Relaxed structures: BaNi2Sn2O7

One point defect at a time was put into BaNi2Sn2O7: O vacancy (6-fold site); O vacancy (3-fold site); Sn vacancy. The perfect cell has 24 atoms. Its lattice was held, and the atoms relaxed.

BaNi2Sn2O7 (I4/mmm), spin-polarized, not the ground state, relaxed in PBEsol:
{"group": "I4/mmm", "cell": {"a": 4.14, "c": 16.926}, "sites": [["Ba", "2a", 0, 0, 0], ["Ni", "4d", 0, 0.5, 0.25], ["O", "2b", 0, 0, 0.5], ["O", "4e", 0, 0, 0.26], ["O", "8g", 0, 0.5, 0.1238], ["Sn", "4e", 0, 0, 0.3805]]}

A neutral O vacancy (6-fold site) in BaNi2Sn2O7 (I4/mmm), 24-atom cell, spin-polarized, not the ground state, relaxed in PBEsol:
{"group": "Cmmm", "cell": {"a": 5.854, "b": 16.926, "c": 5.854}, "sites": [["Ba", "2a", 0, 0, 0], ["Ba", "2c", 0, 0.5, 0.5], ["Ni", "8m", 0.25, 0.25, 0.2546], ["O", "2b", 0, 0.5, 0], ["O", "4i", 0, 0.2597, 0], ["O", "4j", 0, 0.2334, 0.5], ["O", "16r", 0.2482, 0.3779, 0.2497], ["Sn", "4i", 0, 0.3803, 0], ["Sn", "4j", 0, 0.1106, 0.5]]}

A neutral O vacancy (3-fold site) in BaNi2Sn2O7 (I4/mmm), 24-atom cell, spin-polarized, not the ground state, relaxed in PBEsol:
23
Lattice="-4.1397 4.1397 0 -4.1397 -4.1397 0 2.0699 2.0699 8.4631" pbc="T T T"
O -2.228 -2.209 0.03
O -6.083 -1.927 0.031
Sn -2.083 -2.073 2.064
O -2.083 0.004 2.079
O -4.157 2.072 2.063
Sn -2.093 2.079 2.063
O -6.224 0.002 2.21
Ni -4.152 -2.067 3.939
O -2.068 -2.057 4.126
O -2.098 2.062 4.124
Ni -4.155 2.072 4.24
Ni -2.084 0.003 4.256
Ni -2.084 4.142 4.288
O -4.164 -0.072 4.389
O -0.004 0.076 4.39
O -2.085 0.003 6.335
O -4.154 2.072 6.314
Sn -4.139 -0.033 6.44
Sn -0.031 0.038 6.44
O -2.085 4.142 6.459
O -0.015 2.073 6.747
Ba -2.106 2.113 8.397
Ba -2.067 6.172 8.397

A neutral Sn vacancy in BaNi2Sn2O7 (I4/mmm), 24-atom cell, spin-polarized, not the ground state, relaxed in PBEsol:
23
Lattice="-4.1397 4.1397 0 -4.1397 -4.1397 0 2.0699 2.0699 8.4631" pbc="T T T"
O -2.07 -2.07 0.015
O -2.07 2.07 0.109
Sn -2.07 -2.07 2.049
Sn -2.07 2.07 2.033
O -4.122 -2.021 2.446
O -6.161 0.018 2.446
O -2.119 -0.018 2.446
O -4.158 2.021 2.446
O -2.07 -2.07 4.2
O -2.07 2.07 4.161
Ni -4.133 -1.987 4.325
Ni -6.127 0.007 4.325
Ni -2.153 -0.007 4.325
O 0 0 4.255
Ni -4.147 1.987 4.325
O -4.14 0 4.484
O -2.021 0.004 6.173
O -0.004 2.021 6.173
O -4.135 2.119 6.173
O -2.119 4.135 6.173
Sn 0 0 6.326
Ba -2.07 -2.07 7.836
Ba -2.07 2.07 7.872
